Relaxed structures: LaVO4

In LaVO4 at 1.5 GPa, every V atom was replaced by As or Ta. Each began in the structure of LaVO4, and the atoms and the lattice relaxed at 1.5 GPa within its symmetry.

LaVO4 (I41/a), at 1.5 GPa, relaxed in vdW-DF3-opt1 (Quantum ESPRESSO):
{"group": "I4_1/a", "origin": 2, "cell": {"a": 5.163, "c": 11.849}, "sites": [["La", "4a", 0, 0.25, 0.125], ["O", "16f", 0.1292, 0.4986, 0.7035], ["V", "4b", 0, 0.25, 0.625]]}

LaVO4 (I41/a), at 1.5 GPa, relaxed in r2SCAN+D3(BJ)-ATM (our DFT code):
{"group": "I4_1/a", "origin": 2, "cell": {"a": 5.171, "c": 11.868}, "sites": [["La", "4b", 0, 0.25, 0.625], ["O", "16f", 0.1281, 0.4978, 0.203], ["V", "4a", 0, 0.25, 0.125]]}

LaAsO4 (I41/a), at 1.5 GPa, relaxed in r2SCAN (our DFT code) (doubtful: two programs disagree under PBEsol):
{"group": "I4_1/a", "origin": 2, "cell": {"a": 5.174, "c": 11.828}, "sites": [["As", "4b", 0, 0.25, 0.625], ["La", "4a", 0, 0.25, 0.125], ["O", "16f", 0.1296, 0.4939, 0.7018]]}

LaAsO4 (I41/a), at 1.5 GPa, relaxed in PBEsol (our DFT code) (doubtful: two programs disagree under PBEsol):
{"group": "I4_1/a", "origin": 2, "cell": {"a": 5.157, "c": 11.723}, "sites": [["As", "4b", 0, 0.25, 0.625], ["La", "4a", 0, 0.25, 0.125], ["O", "16f", 0.1338, 0.4949, 0.7029]]}

LaAsO4 (I41/a), at 1.5 GPa, relaxed in r2SCAN+D3(BJ)-ATM (our DFT code):
{"group": "I4_1/a", "origin": 2, "cell": {"a": 5.164, "c": 11.794}, "sites": [["As", "4b", 0, 0.25, 0.625], ["La", "4a", 0, 0.25, 0.125], ["O", "16f", 0.13, 0.4939, 0.7021]]}

LaTaO4 (I41/a), at 1.5 GPa, relaxed in r2SCAN (our DFT code):
{"group": "I4_1/a", "origin": 2, "cell": {"a": 5.391, "c": 11.536}, "sites": [["La", "4a", 0, 0.25, 0.125], ["O", "16f", 0.1642, 0.4913, 0.7123], ["Ta", "4b", 0, 0.25, 0.625]]}

LaTaO4 (I41/a), at 1.5 GPa, relaxed in PBEsol (our DFT code):
{"group": "I4_1/a", "origin": 2, "cell": {"a": 5.358, "c": 11.399}, "sites": [["La", "4a", 0, 0.25, 0.125], ["O", "16f", 0.1685, 0.4908, 0.7138], ["Ta", "4b", 0, 0.25, 0.625]]}

LaTaO4 (I41/a), at 1.5 GPa, relaxed in vdW-DF3-opt1 (Quantum ESPRESSO):
{"group": "I4_1/a", "origin": 2, "cell": {"a": 5.371, "c": 11.445}, "sites": [["La", "4a", 0, 0.25, 0.125], ["O", "16f", 0.1676, 0.4904, 0.7135], ["Ta", "4b", 0, 0.25, 0.625]]}

LaTaO4 (I41/a), at 1.5 GPa, relaxed in r2SCAN+D3(BJ)-ATM (our DFT code):
{"group": "I4_1/a", "origin": 2, "cell": {"a": 5.38, "c": 11.491}, "sites": [["La", "4a", 0, 0.25, 0.125], ["O", "16f", 0.1655, 0.4907, 0.7127], ["Ta", "4b", 0, 0.25, 0.625]]}
